Relaxed structures: MgTaAu6

Biaxial strain was applied to MgTaAu6 in the (100) plane. Positive strain is tensile. The atoms and the rest of the lattice relaxed, so that the only stress is the imposed one.

MgTaAu6 (P4/mmm), relaxed in r2SCAN:
{"group": "P4/mmm", "cell": {"a": 4.093, "c": 8.386}, "sites": [["Au", "1c", 0.5, 0.5, 0], ["Au", "1d", 0.5, 0.5, 0.5], ["Au", "4i", 0, 0.5, 0.2549], ["Mg", "1a", 0, 0, 0], ["Ta", "1b", 0, 0, 0.5]]}

MgTaAu6 (P4/mmm), -2.4% biaxial strain in the (100) plane, relaxed in r2SCAN:
{"group": "Pmmm", "cell": {"a": 3.995, "b": 4.273, "c": 8.184}, "sites": [["Au", "1f", 0.5, 0.5, 0], ["Au", "1h", 0.5, 0.5, 0.5], ["Au", "2r", 0, 0.5, 0.2547], ["Au", "2s", 0.5, 0, 0.2545], ["Mg", "1a", 0, 0, 0], ["Ta", "1c", 0, 0, 0.5]]}

MgTaAu6 (P4/mmm), -2.4% biaxial strain in the (100) plane, relaxed in PBEsol:
{"group": "Pmmm", "cell": {"a": 3.983, "b": 4.258, "c": 8.052}, "sites": [["Au", "1f", 0.5, 0.5, 0], ["Au", "1h", 0.5, 0.5, 0.5], ["Au", "2r", 0, 0.5, 0.2551], ["Au", "2s", 0.5, 0, 0.2542], ["Mg", "1a", 0, 0, 0], ["Ta", "1c", 0, 0, 0.5]]}

MgTaAu6 (P4/mmm), -2.4% biaxial strain in the (100) plane, relaxed in HSE06:
{"group": "Pmmm", "cell": {"a": 3.993, "b": 4.281, "c": 8.203}, "sites": [["Au", "1f", 0.5, 0.5, 0], ["Au", "1h", 0.5, 0.5, 0.5], ["Au", "2r", 0, 0.5, 0.2555], ["Au", "2s", 0.5, 0, 0.2552], ["Mg", "1a", 0, 0, 0], ["Ta", "1c", 0, 0, 0.5]]}

MgTaAu6 (P4/mmm), -1.2% biaxial strain in the (100) plane, relaxed in r2SCAN:
{"group": "Pmmm", "cell": {"a": 4.044, "b": 4.185, "c": 8.284}, "sites": [["Au", "1f", 0.5, 0.5, 0], ["Au", "1h", 0.5, 0.5, 0.5], ["Au", "2r", 0, 0.5, 0.2546], ["Au", "2s", 0.5, 0, 0.2549], ["Mg", "1a", 0, 0, 0], ["Ta", "1c", 0, 0, 0.5]]}

MgTaAu6 (P4/mmm), -1.2% biaxial strain in the (100) plane, relaxed in PBEsol:
{"group": "Pmmm", "cell": {"a": 4.032, "b": 4.171, "c": 8.151}, "sites": [["Au", "1f", 0.5, 0.5, 0], ["Au", "1h", 0.5, 0.5, 0.5], ["Au", "2r", 0, 0.5, 0.255], ["Au", "2s", 0.5, 0, 0.2547], ["Mg", "1a", 0, 0, 0], ["Ta", "1c", 0, 0, 0.5]]}

MgTaAu6 (P4/mmm), -1.2% biaxial strain in the (100) plane, relaxed in HSE06:
{"group": "Pmmm", "cell": {"a": 4.042, "b": 4.189, "c": 8.304}, "sites": [["Au", "1f", 0.5, 0.5, 0], ["Au", "1h", 0.5, 0.5, 0.5], ["Au", "2r", 0, 0.5, 0.255], ["Au", "2s", 0.5, 0, 0.2554], ["Mg", "1a", 0, 0, 0], ["Ta", "1c", 0, 0, 0.5]]}

MgTaAu6 (P4/mmm), +1.2% biaxial strain in the (100) plane, relaxed in r2SCAN:
{"group": "Pmmm", "cell": {"a": 4.009, "b": 4.142, "c": 8.486}, "sites": [["Au", "1f", 0.5, 0.5, 0], ["Au", "1h", 0.5, 0.5, 0.5], ["Au", "2r", 0, 0.5, 0.2545], ["Au", "2s", 0.5, 0, 0.2555], ["Mg", "1a", 0, 0, 0], ["Ta", "1c", 0, 0, 0.5]]}

MgTaAu6 (P4/mmm), +1.2% biaxial strain in the (100) plane, relaxed in PBEsol:
{"group": "Pmmm", "cell": {"a": 3.995, "b": 4.13, "c": 8.349}, "sites": [["Au", "1f", 0.5, 0.5, 0], ["Au", "1h", 0.5, 0.5, 0.5], ["Au", "2r", 0, 0.5, 0.2551], ["Au", "2s", 0.5, 0, 0.2553], ["Mg", "1a", 0, 0, 0], ["Ta", "1c", 0, 0, 0.5]]}

MgTaAu6 (P4/mmm), +1.2% biaxial strain in the (100) plane, relaxed in HSE06:
{"group": "Pmmm", "cell": {"a": 3.996, "b": 4.14, "c": 8.505}, "sites": [["Au", "1f", 0.5, 0.5, 0], ["Au", "1h", 0.5, 0.5, 0.5], ["Au", "2r", 0, 0.5, 0.2548], ["Au", "2s", 0.5, 0, 0.2556], ["Mg", "1a", 0, 0, 0], ["Ta", "1c", 0, 0, 0.5]]}

MgTaAu6 (P4/mmm), +2.4% biaxial strain in the (100) plane, relaxed in r2SCAN:
{"group": "Pmmm", "cell": {"a": 3.936, "b": 4.191, "c": 8.586}, "sites": [["Au", "1f", 0.5, 0.5, 0], ["Au", "1h", 0.5, 0.5, 0.5], ["Au", "2r", 0, 0.5, 0.2545], ["Au", "2s", 0.5, 0, 0.2561], ["Mg", "1a", 0, 0, 0], ["Ta", "1c", 0, 0, 0.5]]}

MgTaAu6 (P4/mmm), +2.4% biaxial strain in the (100) plane, relaxed in PBEsol:
{"group": "Pmmm", "cell": {"a": 3.922, "b": 4.179, "c": 8.448}, "sites": [["Au", "1f", 0.5, 0.5, 0], ["Au", "1h", 0.5, 0.5, 0.5], ["Au", "2r", 0, 0.5, 0.2554], ["Au", "2s", 0.5, 0, 0.2557], ["Mg", "1a", 0, 0, 0], ["Ta", "1c", 0, 0, 0.5]]}

MgTaAu6 (P4/mmm), +2.4% biaxial strain in the (100) plane, relaxed in HSE06:
{"group": "Pmmm", "cell": {"a": 3.926, "b": 4.19, "c": 8.606}, "sites": [["Au", "1f", 0.5, 0.5, 0], ["Au", "1h", 0.5, 0.5, 0.5], ["Au", "2r", 0, 0.5, 0.2551], ["Au", "2s", 0.5, 0, 0.2564], ["Mg", "1a", 0, 0, 0], ["Ta", "1c", 0, 0, 0.5]]}

MgTaAu6 (P4/mmm), +2.4% biaxial strain in the (100) plane, other dimensions held, relaxed in r2SCAN:
{"group": "Pmmm", "cell": {"a": 4.093, "b": 4.191, "c": 8.586}, "sites": [["Au", "1f", 0.5, 0.5, 0], ["Au", "1h", 0.5, 0.5, 0.5], ["Au", "2r", 0, 0.5, 0.2579], ["Au", "2s", 0.5, 0, 0.2592], ["Mg", "1a", 0, 0, 0], ["Ta", "1c", 0, 0, 0.5]]}

MgTaAu6 (P4/mmm), +2.4% biaxial strain in the (100) plane, other dimensions held, relaxed in PBEsol:
{"group": "Pmmm", "cell": {"a": 4.081, "b": 4.179, "c": 8.448}, "sites": [["Au", "1f", 0.5, 0.5, 0], ["Au", "1h", 0.5, 0.5, 0.5], ["Au", "2r", 0, 0.5, 0.2583], ["Au", "2s", 0.5, 0, 0.2589], ["Mg", "1a", 0, 0, 0], ["Ta", "1c", 0, 0, 0.5]]}

MgTaAu6 (P4/mmm), +2.4% biaxial strain in the (100) plane, other dimensions held, relaxed in HSE06:
{"group": "Pmmm", "cell": {"a": 4.091, "b": 4.19, "c": 8.606}, "sites": [["Au", "1f", 0.5, 0.5, 0], ["Au", "1h", 0.5, 0.5, 0.5], ["Au", "2r", 0, 0.5, 0.258], ["Au", "2s", 0.5, 0, 0.2595], ["Mg", "1a", 0, 0, 0], ["Ta", "1c", 0, 0, 0.5]]}
